Hf2TiMoO8 (Cm)

Hf2TiMoO8 was modelled from Hf2TiVO8 (Cm; itself made from TiO2 by substitution) by replacing V by Mo.

Method
PBEsol: plane-wave DFT (VASP), gave the structure
CHGNet 0.3.0: machine-learned potential, relaxed for itself
r2SCAN+rVV10: meta-GGA DFT (VASP), at the PBEsol geometry
PBE: plane-wave DFT (Quantum ESPRESSO), at the PBEsol geometry

Computing times, on virtual CPUs of a shared server
Method | k-points | One run
PBEsol (VASP) | 8×8×5 | not given
PBE (Quantum ESPRESSO) | 8×8×5 | 5.5 min on 8 CPUs
r2SCAN+rVV10 (VASP) | 8×8×5 | not given
CHGNet 0.3.0 | n/a | under 1 s on 1 CPU
One run is the wall time to compute the 12-atom cell from scratch, at fixed geometry with those k-points, plus any analysis of its bands, orbitals and charges, which differs between methods.

The density of states is a broadened average over interpolated bands, and can be 20% or more from the value at the Fermi level itself. A review of the runs doubts the band gap, density of states and formation energy, as a missing or small moment may come from starting with too little spin, or none.

Structure
The crystal is monoclinic, Cm (No. 8), with a = 12.754 Å, b = 3.885 Å, c = 6.790 Å, β = 107.7°. Its sites are O 2a (0.0636, 0, 0.380), 2a (0.6378, 0, 0.709), 2a (0.1393, 0, 0.001), 2a (0.9473, 0, 0.633), 2a (0.7355, 0, 0.340), 2a (0.8730, 0, 0.998), 2a (0.2581, 0, 0.638), 2a (0.3543, 0, 0.308); Ti 2a (0.1003, 0, 0.707); Mo 2a (0.1904, 0, 0.281); Hf 2a (0.8017, 0, 0.708), 2a (0.8987, 0, 0.295).

Properties
Band gap (eV): r2SCAN+rVV10 gives 0.02, PBE gives 0.00
Formation energy (eV/atom): PBEsol gives −2.975
Volume per atom (Å³): PBEsol gives 13.36, CHGNet 0.3.0 gives 13.99
Density of states within 0.4 eV of E_F (states/eV per atom): PBE gives 0.44

Stability
At 0 K, CHGNet 0.3.0 finds it unstable, with imaginary vibration at the zone centre (down to 48i cm⁻¹).